Relaxed structures: MgMoN2

In MgMoN2, one Mg atom in 8 was replaced by Na, Sb or Au. All runs used one cell of 32 atoms, in which the atoms and the lattice relaxed.

Na substituting for Mg in MgMoN2 (P63/mmc), 1 in 8, relaxed in r2SCAN:
{"group": "P-3m1", "cell": {"a": 5.836, "c": 10.579}, "sites": [["Mg", "1b", 0, 0, 0.5], ["Mg", "3e", 0, 0.5, 0], ["Mg", "3f", 0, 0.5, 0.5], ["Mo", "2d", "1/3", "2/3", 0.7451], ["Mo", "6i", 0.1664, 0.3328, 0.2509], ["N", "2d", "1/3", "2/3", 0.1285], ["N", "2d", "1/3", "2/3", 0.3717], ["N", "6i", 0.1659, 0.3318, 0.6264], ["N", "6i", 0.1716, 0.3431, 0.8657], ["Na", "1a", 0, 0, 0]]}

Na substituting for Mg in MgMoN2 (P63/mmc), 1 in 8, relaxed in PBEsol:
{"group": "P-3m1", "cell": {"a": 5.813, "c": 10.563}, "sites": [["Mg", "1b", 0, 0, 0.5], ["Mg", "3e", 0, 0.5, 0], ["Mg", "3f", 0, 0.5, 0.5], ["Mo", "2d", "1/3", "2/3", 0.7449], ["Mo", "6i", 0.1664, 0.3328, 0.251], ["N", "2d", "1/3", "2/3", 0.1294], ["N", "2d", "1/3", "2/3", 0.3711], ["N", "6i", 0.1658, 0.3315, 0.627], ["N", "6i", 0.1714, 0.3428, 0.8651], ["Na", "1a", 0, 0, 0]]}

Sb substituting for Mg in MgMoN2 (P63/mmc), 1 in 8, relaxed in r2SCAN:
{"group": "P-3m1", "cell": {"a": 5.892, "c": 10.642}, "sites": [["Mg", "1b", 0, 0, 0.5], ["Mg", "3e", 0, 0.5, 0], ["Mg", "3f", 0, 0.5, 0.5], ["Mo", "2d", "1/3", "2/3", 0.7426], ["Mo", "6i", 0.1681, 0.3361, 0.2536], ["N", "2d", "1/3", "2/3", 0.1297], ["N", "2d", "1/3", "2/3", 0.373], ["N", "6i", 0.1662, 0.3325, 0.6255], ["N", "6i", 0.1709, 0.3418, 0.867], ["Sb", "1a", 0, 0, 0]]}

Sb substituting for Mg in MgMoN2 (P63/mmc), 1 in 8, relaxed in PBEsol:
{"group": "P-3m1", "cell": {"a": 5.827, "c": 10.773}, "sites": [["Mg", "1b", 0, 0, 0.5], ["Mg", "3e", 0, 0.5, 0], ["Mg", "3f", 0, 0.5, 0.5], ["Mo", "2d", "1/3", "2/3", 0.7421], ["Mo", "6i", 0.1679, 0.3357, 0.2553], ["N", "2d", "1/3", "2/3", 0.1313], ["N", "2d", "1/3", "2/3", 0.3742], ["N", "6i", 0.1663, 0.3326, 0.625], ["N", "6i", 0.1707, 0.3414, 0.8644], ["Sb", "1a", 0, 0, 0]]}

Au substituting for Mg in MgMoN2 (P63/mmc), 1 in 8, spin-polarized, relaxed in r2SCAN:
{"group": "P-3m1", "cell": {"a": 5.848, "c": 10.72}, "sites": [["Au", "1a", 0, 0, 0], ["Mg", "1b", 0, 0, 0.5], ["Mg", "3e", 0, 0.5, 0], ["Mg", "3f", 0, 0.5, 0.5], ["Mo", "2d", "1/3", "2/3", 0.7411], ["Mo", "6i", 0.1672, 0.3344, 0.254], ["N", "2d", "1/3", "2/3", 0.1293], ["N", "2d", "1/3", "2/3", 0.373], ["N", "6i", 0.1659, 0.3318, 0.6245], ["N", "6i", 0.1734, 0.3468, 0.8608]]}

Au substituting for Mg in MgMoN2 (P63/mmc), 1 in 8, spin-polarized, relaxed in PBEsol:
{"group": "P-3m1", "cell": {"a": 5.823, "c": 10.701}, "sites": [["Au", "1a", 0, 0, 0], ["Mg", "1b", 0, 0, 0.5], ["Mg", "3e", 0, 0.5, 0], ["Mg", "3f", 0, 0.5, 0.5], ["Mo", "2d", "1/3", "2/3", 0.7409], ["Mo", "6i", 0.1671, 0.3342, 0.2539], ["N", "2d", "1/3", "2/3", 0.1304], ["N", "2d", "1/3", "2/3", 0.3724], ["N", "6i", 0.1657, 0.3314, 0.6252], ["N", "6i", 0.1731, 0.3462, 0.8603]]}
